Relaxed structures from a DFT study of Al on Ga's site in GaP (F-43m)

They can include metastable forms and reference structures, such as a clean host or a free molecule. Learned potentials proposed many of the starting structures, and made any amorphous part.

A periodic cell (AlGa26P27), relaxed in r2SCAN:
54
Lattice="-8.178 0 8.178 0 8.178 8.178 -8.178 8.178 0" pbc="T T T"
Ga -0.009 2.726 2.724
Ga -2.736 5.453 2.724
Ga -5.46 8.178 2.723
P -4.099 4.088 4.087
P -6.823 6.814 4.088
P -9.549 9.54 4.089
Ga -2.736 2.728 5.449
Ga -0.01 5.45 5.447
Ga -5.46 5.455 5.452
Ga -8.187 8.178 5.451
Ga -2.735 8.181 5.451
Ga -5.461 10.905 5.451
P -6.822 4.088 6.814
P -9.549 6.812 6.813
P -4.098 6.816 6.816
P -12.272 9.538 6.813
P -6.824 9.54 6.814
P -9.55 12.265 6.814
Ga -5.46 2.724 8.173
Ga -2.739 5.449 8.177
Ga -8.187 5.452 8.177
Ga -10.911 8.178 8.175
Ga -5.464 8.179 8.178
Al -0.012 8.163 8.177
Ga -8.188 10.904 8.177
Ga -2.733 10.904 8.176
Ga -5.46 13.631 8.175
P -9.549 4.087 9.542
P -12.274 6.814 9.539
P -6.825 6.813 9.542
P -15.011 9.535 9.534
P -9.551 9.54 9.54
P -4.098 9.54 9.539
P -12.279 12.262 9.54
P -6.824 12.267 9.54
P -9.554 14.992 9.54
Ga -5.462 5.452 10.903
Ga -8.188 8.18 10.902
Ga -2.738 8.181 10.904
Ga -10.914 10.905 10.904
Ga -5.462 10.905 10.9
Ga -8.188 13.631 10.903
P -9.55 6.814 12.266
P -12.277 9.539 12.266
P -6.824 9.541 12.265
P -15.001 12.263 12.264
P -9.546 12.264 12.268
P -12.277 14.993 12.267
Ga -5.461 8.181 13.628
Ga -8.187 10.902 13.632
Ga -10.914 13.63 13.628
P -9.542 9.533 15.001
P -12.274 12.265 14.994
P -15.004 14.995 14.993

A periodic cell (AlGa26P27, charge +2), relaxed in r2SCAN:
54
Lattice="-8.178 0 8.178 0 8.178 8.178 -8.178 8.178 0" pbc="T T T"
Ga -5.359 5.456 0.117
Ga -5.438 2.742 2.743
Ga -5.429 8.047 2.659
Ga -0.222 2.978 2.973
P -4.046 4.088 4.091
P -6.826 6.777 4.053
P -9.501 9.481 4.08
Ga -5.468 5.423 5.425
Ga -2.871 8.19 5.395
Ga -10.808 10.963 5.422
Ga -5.366 0.116 5.464
Ga -10.906 5.457 5.453
Ga -0.16 5.476 5.454
Ga -8.12 8.147 5.463
Ga -5.472 10.892 5.479
P -6.833 4.05 6.777
P -9.508 6.796 6.795
P -4.148 6.796 6.797
P -6.819 9.54 6.83
P -12.091 9.579 6.775
P -9.525 12.296 6.902
Ga -5.432 2.658 8.039
Ga -8.131 5.458 8.145
Al -0.448 8.119 8.133
Ga -2.872 5.399 8.187
Ga -10.806 8.178 8.178
Ga -5.462 8.176 8.181
Ga -8.132 10.91 8.219
Ga -2.799 10.918 8.175
P -14.788 8.919 8.925
P -9.513 4.077 9.484
P -6.826 6.823 9.54
P -4.115 9.546 9.546
P -12.387 12.185 9.543
P -12.096 6.777 9.576
P -9.513 9.564 9.562
P -6.795 12.289 9.57
P -9.707 14.892 9.598
Ga -10.822 5.423 10.949
Ga -5.473 5.484 10.894
Ga -8.137 8.219 10.906
Ga -2.805 8.182 10.92
Ga -10.94 10.895 10.88
Ga -8.214 13.602 10.908
P -12.38 9.548 12.18
P -9.543 6.902 12.282
P -6.798 9.565 12.29
P -9.594 12.251 12.252
P -12.303 14.991 12.304
P -14.984 12.36 12.364
Ga -8.219 10.907 13.597
P -9.695 9.583 14.898
P -12.303 12.302 14.988
P -14.708 15.435 15.453

A periodic cell (AlGa63P64), relaxed in r2SCAN:
128
Lattice="-10.904 0 10.904 0 10.904 10.904 -10.904 10.904 0" pbc="T T T"
Ga -2.729 2.727 0.003
Ga -5.45 5.451 0.002
Ga -8.173 8.173 0
Ga -2.727 -0.002 2.727
Ga -5.454 2.729 2.728
Ga 0 2.726 2.725
Ga -8.177 5.452 2.727
Ga -2.726 5.453 2.726
Ga -10.904 8.173 2.73
Ga -5.452 8.178 2.726
Ga -8.175 10.904 2.73
P -4.088 4.09 4.09
P -6.815 6.815 4.089
P -9.542 9.54 4.09
P -12.267 12.266 4.088
Ga -5.452 0.001 5.452
Ga -8.177 2.727 5.452
Ga -2.725 2.726 5.452
Ga -10.902 5.451 5.453
Ga -5.452 5.452 5.452
Ga 0 5.451 5.451
Ga -13.63 8.178 5.452
Ga -8.179 8.178 5.452
Ga -2.727 8.177 5.451
Ga -10.904 10.904 5.452
Ga -5.452 10.903 5.452
Ga -8.177 13.63 5.452
P -6.814 4.089 6.816
P -9.54 6.815 6.816
P -4.088 6.814 6.815
P -12.267 9.541 6.816
P -6.816 9.541 6.815
P -14.992 12.267 6.815
P -9.541 12.267 6.815
P -12.266 14.992 6.815
Ga -8.175 -0.002 8.175
Ga -10.902 2.729 8.174
Ga -5.453 2.725 8.179
Ga -13.631 5.453 8.178
Ga -8.178 5.452 8.178
Ga -2.726 5.452 8.178
Ga -16.355 8.178 8.179
Ga -10.903 8.178 8.178
Ga -5.454 8.176 8.175
Ga 0 8.177 8.177
Ga -13.63 10.905 8.178
Ga -8.178 10.905 8.178
Ga -2.728 10.902 8.177
Ga -10.903 13.63 8.178
Ga -5.452 13.629 8.178
Ga -8.178 16.356 8.178
P -9.54 4.089 9.54
P -12.266 6.814 9.541
P -6.815 6.814 9.541
P -14.992 9.541 9.542
P -9.54 9.541 9.541
P -4.091 9.537 9.539
P -17.722 12.268 9.542
P -12.266 12.267 9.541
P -6.813 12.266 9.542
P -14.993 14.992 9.54
P -9.541 14.993 9.541
P -12.268 17.718 9.541
Al -10.903 0.001 10.902
Ga -8.177 2.73 10.906
Ga -10.903 5.452 10.904
Ga -5.453 5.451 10.904
Ga -13.629 8.178 10.904
Ga -8.177 8.178 10.904
Ga -2.727 8.178 10.905
Ga -16.358 10.904 10.903
Ga -10.904 10.904 10.904
Ga -5.45 10.903 10.904
Ga -13.63 13.63 10.904
Ga -8.178 13.63 10.903
Ga -10.904 16.357 10.904
P -12.267 4.09 12.267
P -14.992 6.815 12.267
P -9.54 6.815 12.267
P -17.718 9.54 12.268
P -12.266 9.54 12.268
P -6.815 9.541 12.267
P -20.441 12.267 12.269
P -14.993 12.266 12.266
P -9.541 12.267 12.267
P -4.092 12.267 12.272
P -17.718 14.993 12.27
P -12.266 14.993 12.267
P -6.816 14.993 12.267
P -14.993 17.718 12.265
P -9.54 17.717 12.268
P -12.264 20.443 12.27
Ga -8.179 5.453 13.631
Ga -10.904 8.178 13.63
Ga -5.451 8.178 13.629
Ga -13.629 10.905 13.63
Ga -8.178 10.904 13.63
Ga -16.355 13.629 13.63
Ga -10.904 13.63 13.63
Ga -13.63 16.356 13.629
P -12.267 6.814 14.993
P -14.992 9.541 14.992
P -9.541 9.541 14.993
P -17.717 12.267 14.995
P -12.266 12.266 14.994
P -6.815 12.267 14.993
P -20.445 14.991 14.993
P -14.992 14.993 14.993
P -9.54 14.992 14.993
P -17.718 17.719 14.993
P -12.268 17.715 14.996
P -14.994 20.444 14.994
Ga -8.18 8.177 16.355
Ga -10.903 10.903 16.357
Ga -13.631 13.629 16.356
Ga -16.356 16.356 16.356
P -12.267 9.539 17.718
P -14.992 12.265 17.72
P -9.538 12.266 17.718
P -17.719 14.993 17.72
P -12.269 14.993 17.718
P -20.446 17.718 17.719
P -14.993 17.719 17.719
P -17.717 20.441 17.717
P -12.269 12.272 20.441
P -14.992 14.992 20.445
P -17.716 17.715 20.444
P -20.44 20.441 20.445

A periodic cell (AlGa26P27), relaxed in HSE06:
54
Lattice="-8.178 0 8.178 0 8.178 8.178 -8.178 8.178 0" pbc="T T T"
Ga -0.009 2.726 2.724
Ga -2.736 5.453 2.724
Ga -5.46 8.178 2.723
P -4.099 4.088 4.087
P -6.823 6.814 4.088
P -9.549 9.54 4.089
Ga -2.736 2.728 5.449
Ga -0.01 5.45 5.447
Ga -5.46 5.455 5.452
Ga -8.187 8.178 5.451
Ga -2.735 8.181 5.451
Ga -5.461 10.905 5.451
P -6.822 4.088 6.814
P -9.549 6.812 6.813
P -4.098 6.816 6.816
P -12.272 9.538 6.813
P -6.824 9.54 6.814
P -9.55 12.265 6.814
Ga -5.46 2.724 8.173
Ga -2.739 5.449 8.177
Ga -8.187 5.452 8.177
Ga -10.911 8.178 8.175
Ga -5.464 8.179 8.178
Al -0.012 8.163 8.177
Ga -8.188 10.904 8.177
Ga -2.733 10.904 8.176
Ga -5.46 13.631 8.175
P -9.549 4.087 9.542
P -12.274 6.814 9.539
P -6.825 6.813 9.542
P -15.011 9.535 9.534
P -9.551 9.54 9.54
P -4.098 9.54 9.539
P -12.279 12.262 9.54
P -6.824 12.267 9.54
P -9.554 14.992 9.54
Ga -5.462 5.452 10.903
Ga -8.188 8.18 10.902
Ga -2.738 8.181 10.904
Ga -10.914 10.905 10.904
Ga -5.462 10.905 10.9
Ga -8.188 13.631 10.903
P -9.55 6.814 12.266
P -12.277 9.539 12.266
P -6.824 9.541 12.265
P -15.001 12.263 12.264
P -9.546 12.264 12.268
P -12.277 14.993 12.267
Ga -5.461 8.181 13.628
Ga -8.187 10.902 13.632
Ga -10.914 13.63 13.628
P -9.542 9.533 15.001
P -12.274 12.265 14.994
P -15.004 14.995 14.993

A periodic cell (AlGa26P27, charge +2), relaxed in HSE06:
54
Lattice="-8.178 0 8.178 0 8.178 8.178 -8.178 8.178 0" pbc="T T T"
Ga -5.366 5.456 0.114
Ga -5.431 8.047 2.663
Ga -5.445 2.743 2.75
Ga -0.221 2.986 2.972
P -4.039 4.09 4.089
P -6.827 6.783 4.06
P -9.501 9.481 4.066
Ga -5.466 5.421 5.424
Ga -0.158 5.47 5.447
Ga -2.872 8.194 5.395
Ga -10.799 10.961 5.422
Ga -5.368 0.111 5.468
Ga -10.903 5.461 5.45
Ga -8.124 8.152 5.463
Ga -5.465 10.887 5.488
P -6.832 4.058 6.785
P -9.505 6.794 6.797
P -4.146 6.797 6.795
P -6.819 9.538 6.831
P -12.092 9.58 6.771
P -9.523 12.305 6.903
Ga -5.432 2.655 8.036
Al -0.451 8.119 8.134
Ga -2.877 5.396 8.19
Ga -8.13 5.458 8.156
Ga -10.812 8.173 8.175
Ga -5.462 8.173 8.181
Ga -8.133 10.91 8.213
Ga -2.8 10.907 8.168
P -14.786 8.913 8.924
P -9.521 4.069 9.479
P -6.828 6.829 9.544
P -4.123 9.55 9.549
P -12.391 12.179 9.546
P -12.105 6.776 9.576
P -9.518 9.565 9.555
P -6.799 12.289 9.569
P -9.704 14.888 9.597
Ga -10.817 5.429 10.947
Ga -5.475 5.483 10.89
Ga -8.143 8.221 10.905
Ga -2.807 8.178 10.914
Ga -10.937 10.896 10.883
Ga -8.21 13.605 10.911
P -12.381 9.552 12.177
P -9.54 6.906 12.289
P -6.8 9.557 12.292
P -9.588 12.252 12.254
P -12.308 14.989 12.302
P -14.973 12.357 12.37
Ga -8.208 10.909 13.599
P -9.684 9.582 14.891
P -12.299 12.308 14.988
P -14.712 15.439 15.457

A periodic cell (AlGa26P27), relaxed in DD-RSH-CAM:
54
Lattice="-8.178 0 8.178 0 8.178 8.178 -8.178 8.178 0" pbc="T T T"
Ga -0.009 2.726 2.724
Ga -2.736 5.453 2.724
Ga -5.46 8.178 2.723
P -4.099 4.088 4.087
P -6.823 6.814 4.088
P -9.549 9.54 4.089
Ga -2.736 2.728 5.449
Ga -0.01 5.45 5.447
Ga -5.46 5.455 5.452
Ga -8.187 8.178 5.451
Ga -2.735 8.181 5.451
Ga -5.461 10.905 5.451
P -6.822 4.088 6.814
P -9.549 6.812 6.813
P -4.098 6.816 6.816
P -12.272 9.538 6.813
P -6.824 9.54 6.814
P -9.55 12.265 6.814
Ga -5.46 2.724 8.173
Ga -2.739 5.449 8.177
Ga -8.187 5.452 8.177
Ga -10.911 8.178 8.175
Ga -5.464 8.179 8.178
Al -0.012 8.163 8.177
Ga -8.188 10.904 8.177
Ga -2.733 10.904 8.176
Ga -5.46 13.631 8.175
P -9.549 4.087 9.542
P -12.274 6.814 9.539
P -6.825 6.813 9.542
P -15.011 9.535 9.534
P -9.551 9.54 9.54
P -4.098 9.54 9.539
P -12.279 12.262 9.54
P -6.824 12.267 9.54
P -9.554 14.992 9.54
Ga -5.462 5.452 10.903
Ga -8.188 8.18 10.902
Ga -2.738 8.181 10.904
Ga -10.914 10.905 10.904
Ga -5.462 10.905 10.9
Ga -8.188 13.631 10.903
P -9.55 6.814 12.266
P -12.277 9.539 12.266
P -6.824 9.541 12.265
P -15.001 12.263 12.264
P -9.546 12.264 12.268
P -12.277 14.993 12.267
Ga -5.461 8.181 13.628
Ga -8.187 10.902 13.632
Ga -10.914 13.63 13.628
P -9.542 9.533 15.001
P -12.274 12.265 14.994
P -15.004 14.995 14.993

A periodic cell (AlGa26P27, charge +2), relaxed in DD-RSH-CAM:
54
Lattice="-8.178 0 8.178 0 8.178 8.178 -8.178 8.178 0" pbc="T T T"
Ga -5.37 5.459 0.112
Ga -5.439 8.05 2.658
Ga -5.444 2.744 2.752
Ga -0.195 2.974 2.96
P -4.034 4.09 4.089
P -6.828 6.783 4.06
P -9.492 9.477 4.058
Ga -5.466 5.42 5.423
Ga -10.903 5.46 5.449
Ga -2.876 8.194 5.391
Ga -10.788 10.96 5.419
Ga -5.372 0.108 5.472
Ga -0.136 5.488 5.463
Ga -8.123 8.152 5.464
Ga -5.465 10.885 5.488
P -6.833 4.057 6.785
P -9.507 6.794 6.797
P -4.145 6.796 6.795
P -6.819 9.538 6.833
P -12.091 9.583 6.77
P -9.515 12.313 6.902
Ga -5.441 2.649 8.039
Al -0.465 8.118 8.132
Ga -2.881 5.391 8.19
Ga -8.13 5.459 8.156
Ga -10.813 8.173 8.176
Ga -5.461 8.172 8.182
Ga -8.133 10.911 8.213
Ga -2.801 10.907 8.166
P -14.812 8.916 8.928
P -9.513 4.061 9.475
P -6.829 6.83 9.544
P -4.124 9.551 9.549
P -12.398 12.174 9.547
P -12.105 6.777 9.579
P -9.518 9.566 9.555
P -6.798 12.29 9.569
P -9.705 14.887 9.594
Ga -10.806 5.426 10.946
Ga -5.476 5.483 10.889
Ga -8.143 8.221 10.906
Ga -2.808 8.177 10.914
Ga -10.937 10.896 10.882
Ga -8.21 13.606 10.91
P -12.386 9.554 12.172
P -9.534 6.907 12.295
P -6.799 9.557 12.293
P -9.587 12.252 12.254
P -12.311 14.988 12.303
P -14.969 12.362 12.375
Ga -8.208 10.907 13.6
P -9.685 9.579 14.89
P -12.301 12.31 14.986
P -14.727 15.444 15.463
